Relaxed structures: Ru2Co2NiSi10

In Ru2Co2NiSi10, every Ni atom was replaced by Pd or Pt. Each began in the structure of Ru2Co2NiSi10, and the atoms and the lattice relaxed within its symmetry.

Ru2Co2PdSi10 (R3m), unstable to distortion according to a learned potential, relaxed in PBEsol (VASP):
{"group": "R3m", "cell": {"a": 3.807, "c": 50.172}, "sites": [["Co", "3a", 0, 0, 0.403], ["Co", "3a", 0, 0, 0.797], ["Pd", "3a", 0, 0, 0.0043], ["Ru", "3a", 0, 0, 0.1954], ["Ru", "3a", 0, 0, 0.6002], ["Si", "3a", 0, 0, 0.0554], ["Si", "3a", 0, 0, 0.1459], ["Si", "3a", 0, 0, 0.2447], ["Si", "3a", 0, 0, 0.3585], ["Si", "3a", 0, 0, 0.4492], ["Si", "3a", 0, 0, 0.5511], ["Si", "3a", 0, 0, 0.6484], ["Si", "3a", 0, 0, 0.7516], ["Si", "3a", 0, 0, 0.8421], ["Si", "3a", 0, 0, 0.9531]]}

Ru2Co2PtSi10 (R3m), unstable to distortion according to a learned potential, relaxed in PBEsol (VASP):
{"group": "R3m", "cell": {"a": 3.815, "c": 50.115}, "sites": [["Co", "3a", 0, 0, 0.4031], ["Co", "3a", 0, 0, 0.797], ["Pt", "3a", 0, 0, 0.0044], ["Ru", "3a", 0, 0, 0.1954], ["Ru", "3a", 0, 0, 0.6003], ["Si", "3a", 0, 0, 0.0557], ["Si", "3a", 0, 0, 0.1458], ["Si", "3a", 0, 0, 0.2447], ["Si", "3a", 0, 0, 0.3585], ["Si", "3a", 0, 0, 0.4493], ["Si", "3a", 0, 0, 0.5511], ["Si", "3a", 0, 0, 0.6484], ["Si", "3a", 0, 0, 0.7516], ["Si", "3a", 0, 0, 0.8422], ["Si", "3a", 0, 0, 0.9527]]}
